Relaxed structures: AuGa

The outermost plane of Ga on both faces of a (001) film of AuGa was replaced by Al, Zn or Sn. The film has 16 atoms in its cell. They relaxed, at the in-plane lattice that an earlier step gave it.

A (001) film of AuGa, about 13 Å thick, relaxed in PBE (GPAW):
16
Lattice="6.1801 0 0 0 3.7153 0 0 0 24.9148" pbc="T T F"
Ga 4.501 0.929 6.607
Au 0.084 2.786 7.23
Au 3.008 2.786 7.732
Ga 1.29 0.929 8.625
Ga 4.903 2.786 9.641
Au 3.139 0.929 10.555
Au 0.055 0.929 11.037
Ga 1.834 2.786 11.967
Ga 4.346 0.929 12.948
Au 6.125 2.786 13.877
Au 3.041 2.786 14.36
Ga 1.278 0.929 15.274
Ga 4.89 2.786 16.29
Au 3.172 0.929 17.183
Au 6.096 0.929 17.685
Ga 1.68 2.786 18.308

A (001) film of AuGa, about 13 Å thick, with Al for the outermost Ga, relaxed in PBE (GPAW):
16
Lattice="6.1801 0 0 0 3.7153 0 0 0 24.6993" pbc="T T F"
Al 4.475 0.929 6.765
Au 0.047 2.786 7.042
Au 2.971 2.786 7.71
Ga 1.181 0.929 8.53
Ga 4.942 2.786 9.592
Au 3.114 0.929 10.395
Au 0.065 0.929 11.017
Ga 1.904 2.786 11.876
Ga 4.276 0.929 12.823
Au 6.115 2.786 13.683
Au 3.066 2.786 14.304
Ga 1.238 0.929 15.108
Ga 4.999 2.786 16.17
Au 3.21 0.929 16.989
Au 6.133 0.929 17.657
Al 1.705 2.786 17.935

A (001) film of AuGa, about 13 Å thick, with Zn for the outermost Ga, relaxed in PBE (GPAW):
16
Lattice="6.1801 0 0 0 3.7153 0 0 0 24.6993" pbc="T T F"
Zn 4.346 0.929 6.766
Au 6.096 2.786 7.21
Au 2.907 2.786 7.858
Ga 1.149 0.929 8.527
Ga 4.908 2.786 9.672
Au 3.09 0.929 10.391
Au 0.059 0.929 11.033
Ga 1.903 2.786 11.866
Ga 4.277 0.929 12.833
Au 6.121 2.786 13.666
Au 3.09 2.786 14.309
Ga 1.272 0.929 15.027
Ga 5.031 2.786 16.172
Au 3.273 0.929 16.842
Au 0.084 0.929 17.489
Zn 1.834 2.786 17.933

A (001) film of AuGa, about 13 Å thick, with Sn for the outermost Ga, relaxed in PBE (GPAW):
16
Lattice="6.1801 0 0 0 3.7153 0 0 0 24.6993" pbc="T T F"
Sn 4.25 0.929 6.132
Au 6.128 2.786 7.197
Au 2.989 2.786 7.886
Ga 1.171 0.929 8.524
Ga 4.983 2.786 9.649
Au 3.108 0.929 10.391
Au 0.086 0.929 11.062
Ga 1.911 2.786 11.869
Ga 4.269 0.929 12.83
Au 6.094 2.786 13.637
Au 3.072 2.786 14.308
Ga 1.197 0.929 15.05
Ga 5.009 2.786 16.175
Au 3.191 0.929 16.813
Au 0.052 0.929 17.502
Sn 1.93 2.786 18.567
